Relaxed structures: InFe3O6

In InFe3O6, every In atom was replaced by Al or Ga. Each began in the structure of InFe3O6, and the atoms and the lattice relaxed within its symmetry.

GaFe3O6 (R3), held on the lattice of InFe3O6, spin-polarized, relaxed in PBEsol (Quantum ESPRESSO):
{"group": "R3", "cell": {"a": 5.118, "c": 13.801}, "sites": [["Fe", "3a", 0, 0, 0.3588], ["Fe", "3a", 0, 0, 0.6411], ["Fe", "3a", 0, 0, 0.8549], ["Ga", "3a", 0, 0, 0.1453], ["O", "9b", 0.0005, 0.6944, 0.7511], ["O", "9b", 0.0275, 0.3563, 0.9155]]}
